Monoclinic MnBPb from first principles

MnBPb was derived from MnBSi (P21/m) by replacing Si by Pb.

Method
The geometry is from r2SCAN (our DFT code, 500 eV cutoff) under symmetry constraints. Values from the hybrid HSE06 (our DFT code) and PBEsol (our DFT code) follow a separate relaxation.

Computing times, on virtual CPUs of a shared AMD EPYC server
Method | k-points | One run
r2SCAN (our DFT code) | 10×14×8 | 3.2 min on 2 CPUs
r2SCAN (VASP) | 10×14×8 | not given
PBEsol (our DFT code) | 10×14×8 | 2.7 min on 1 CPU
r2SCAN+rVV10 (our DFT code) | 10×14×8 | 98 s on 2 CPUs
HSE06 (our DFT code) | 8×11×7 | 75 s on 12 CPUs
One run is the wall time to compute the 6-atom cell from scratch, at fixed geometry with those k-points, plus any analysis of its bands, orbitals and charges, which differs between methods.

The cell's proportions changed by 72% as it relaxed. r2SCAN tends to overstate a metal's moments. The formation energy's elemental references include antiferromagnetic fcc Mn. HSE06 tends to make a metal's bands too wide and its moments too large, so a GGA is often nearer to measurement. The density of states is a broadened average over interpolated bands, and can be 20% or more from the value at the Fermi level itself. Bulk MnBPb was computed with parallel spins. At its relaxed geometry under PBEsol, the lower of two antiparallel starts ends within 15 meV per magnetic atom, so the true order is left open. That test may not hold for r2SCAN, which finds much larger moments.

Structure
Monoclinic, P21/m (No. 11), with a = 5.684 Å, b = 3.065 Å, c = 6.282 Å, β = 100.6°
B 2e (0.012, 3/4, 0.548)
Pb 2e (0.434, 1/4, 0.229)
Mn 2e (0.061, 1/4, 0.810)

Stability
At 0 K, the machine-learned potential PET-OMat-S finds no imaginary vibration in a supercell of 12 atoms. In r2SCAN it is unstable against its elements.

Properties
Property | r2SCAN | HSE06 | PBEsol
Formation energy (eV/atom) | 0.195 | 0.241 | 0.312
Spin moment per atom (μB) | 1.24 | 1.39 | 0.74
Volume per atom (Å³) | 17.93 | 18.51 | 15.43
Density of states at E_F (states/eV per atom) | 0.40 | 0.35 | 0.69

It has no band gap in r2SCAN, and the states at the Fermi level are mainly Mn d and Pb p. It has none in HSE06 either. The hybrid HISS in our DFT code has no result, as it relaxes the crystal to another structure.